Relaxed structures: SiGe5N8

The amount of S in SiGe5N8 was varied, by putting it in place of one N atom (next to 2 Ge and 1 Si) in cells of 28 and 14 atoms. In each cell the atoms and the lattice relaxed.

S substituting for N (next to 2 Ge and 1 Si) in SiGe5N8 (I-4), 6.25% S, relaxed in r2SCAN (VASP):
28
Lattice="-0.0206 6.8071 0.0485 0.0247 0.0487 6.9215 6.8994 -0.0206 0.0247" pbc="T T T"
Ge 5.178 4.252 0.061
N 0.256 0.209 0.228
N 6.698 3.19 0.21
Si 1.734 6.139 0.306
Ge 3.47 1.721 1.009
N 1.9 4.981 1.59
N 4.98 5.315 1.57
Ge 6.029 0.033 1.723
Ge 0.826 3.425 1.731
N 5.011 1.547 2.023
N 1.91 1.938 1.979
Ge 3.47 5.09 2.637
N 6.618 3.523 3.275
N 0.125 6.641 3.262
Ge 1.704 0.82 3.445
Si 5.215 2.504 3.462
N 3.798 3.518 3.636
N 3.261 6.646 3.658
Ge 6.627 5.106 4.244
N 5.36 1.567 4.954
N 1.562 1.839 4.983
Ge 4.226 0.076 5.223
Ge 2.853 3.141 5.186
S 1.62 5.018 5.418
N 5.268 5.364 5.459
Ge 6.91 1.731 6.041
N 3.227 0.271 6.85
N 3.711 3.214 6.816

S substituting for N (next to 2 Ge and 1 Si) in SiGe5N8 (I-4), 6.25% S, relaxed in PBE (VASP):
28
Lattice="-0.0228 6.8659 0.0492 0.0254 0.0494 6.9861 6.9621 -0.0229 0.0254" pbc="T T T"
Ge 5.225 4.286 0.062
N 0.258 0.21 0.23
N 6.761 3.219 0.209
Si 1.746 6.194 0.313
Ge 3.5 1.733 1.02
N 1.914 5.026 1.606
N 5.027 5.357 1.586
Ge 6.085 0.033 1.739
Ge 0.831 3.453 1.747
N 5.057 1.562 2.042
N 1.925 1.951 1.997
Ge 3.5 5.134 2.66
N 6.676 3.547 3.308
N 0.121 6.701 3.295
Ge 1.72 0.825 3.478
Si 5.26 2.522 3.495
N 3.833 3.544 3.668
N 3.29 6.704 3.689
Ge 6.684 5.147 4.282
N 5.403 1.582 5
N 1.581 1.853 5.029
Ge 2.884 3.167 5.235
Ge 4.262 0.072 5.272
S 1.637 5.067 5.472
N 5.314 5.407 5.51
Ge 6.974 1.745 6.096
N 3.254 0.27 6.916
N 3.741 3.243 6.884

S substituting for N (next to 2 Ge and 1 Si) in SiGe5N8 (I-4), 12.5% S, relaxed in r2SCAN (VASP):
14
Lattice="-3.4727 -3.3292 3.4843 3.5095 -3.5061 -3.6268 3.5018 3.4707 3.656" pbc="T T T"
Ge 2.796 -3.725 -1.922
S 1.736 -1.756 -1.638
N 0.333 0.154 0.227
Si 1.825 -0.734 0.264
N 5.105 -1.646 1.501
N 1.959 -1.859 1.563
Ge 0.736 -3.341 1.711
N 1.874 -4.818 1.945
Ge 3.549 -1.686 2.6
N 0.182 -0.174 3.321
N -0.234 -3.137 3.456
Ge 1.747 0.852 3.539
N 3.377 -0.096 3.593
Ge -0.214 -1.586 4.436

S substituting for N (next to 2 Ge and 1 Si) in SiGe5N8 (I-4), 12.5% S, relaxed in PBE (VASP):
14
Lattice="-3.5099 -3.3618 3.5198 3.5488 -3.5361 -3.658 3.5407 3.4986 3.6888" pbc="T T T"
Ge 2.841 -3.766 -1.936
S 1.757 -1.774 -1.653
N 0.337 0.151 0.225
Si 1.841 -0.739 0.266
N 5.166 -1.661 1.52
N 1.977 -1.87 1.577
Ge 0.747 -3.373 1.728
N 1.898 -4.868 1.966
Ge 3.587 -1.7 2.624
N 0.183 -0.175 3.362
N -0.242 -3.173 3.489
N 3.412 -0.097 3.633
Ge 1.767 0.857 3.574
Ge -0.216 -1.607 4.479
